BaNiSn2 (R-3m)

This crystal was derived from BaPdSn2 (R-3m) by replacing Pd by Ni.

Our DFT code relaxed the cell in r2SCAN, with our DFT code's soft PAW datasets, plane waves to 500 eV, Gaussian smearing of 0.1 eV. A copy was also relaxed with the hybrid HSE06 (our DFT code).

Computing times, on virtual CPUs of a shared AMD EPYC server
Method | k-points | One run
r2SCAN (our DFT code) | 10×10×10 | 67 s on 1 CPU
r2SCAN+SOC (our DFT code) | 10×10×10 | 83 s on 2 CPUs
HSE06 (our DFT code) | 8×8×8 | 53 s on 6 CPUs
PBEsol+DMFT (w2dynamics) | 10×10×10 | not given
One run is the wall time to compute the 4-atom cell from scratch, at fixed geometry with those k-points, plus any analysis of its bands, orbitals and charges, which differs between methods. DMFT's k-points and times are for primitive cells, which can have fewer atoms, and one run covers its bands and all the iterations of its loop.

The properties listed below are for a state with no moment on Ni. The plasma energy is the unscreened one, from the bands' slopes on the Fermi surface, which was sampled on a fine grid of its own, and not on the k-mesh. It is not the plasmon's energy, which is shifted by transitions between bands. Among metals that have been measured, Drude fits to optical data mostly come within 10% of such values for simple and noble metals. They are up to about 40% lower for transition metals and their compounds, and lower still for strongly correlated ones. The mean over directions is a root mean square, and can be far from the value in any one direction: here the values in the basal plane and along c differ by a factor of up to 1.6. The resistivity is only the part that phonons cause in a perfect, ordered crystal, by the Boltzmann equation with harmonic phonons and no thermal expansion. In tests, half of 74 compounds measured 1.1 to 2 times r2SCAN's value, or 1.2 to 2.1 times PBEsol's, in part from their defects. A quarter measured more, carbides often several times as much, and a few about a third less than was computed. The mean over directions is the inverse of the mean conductivity, and is near a polycrystal's value. HSE06 tends to make a metal's bands too wide and its moments too large, so a GGA is often nearer to measurement.

{"space_group": "R-3m (No. 166, hexagonal axes)", "abc_angstrom": [4.393, 4.393, 19.491], "angles": [90, 90, 120], "sites": [["Ni", "3b", 0, 0, 0.5], ["Sn", "6c", 0, 0, 0.2097], ["Ba", "3a", 0, 0, 0]]}

At 0 K, r2SCAN finds no imaginary vibration in a supercell of 256 atoms.

Formation energy (eV/atom): r2SCAN gives −0.495, HSE06 gives −0.518
Volume per atom (Å³): r2SCAN gives 27.14, HSE06 gives 27.10
Resistivity from phonons at 300 K (mean over directions), in μΩ cm: r2SCAN gives 21.1
Drude plasma energy (mean over directions), in eV: r2SCAN gives 3.99

It has no band gap in r2SCAN, and the states at the Fermi level are mainly Sn p and Ni d. It has none in HSE06 either. GAM in the program VASP disagrees on the formation energy, giving −0.250 eV/atom. Dynamical mean-field theory (PBEsol+DMFT in w2dynamics; U = 8.5 eV and J = 0.93 eV on Ni d) describes the paramagnet at 600 K. Such results depend on U and J. The paramagnet is a Fermi liquid. It has a mass enhancement of 1.1 and no large unscreened d moment.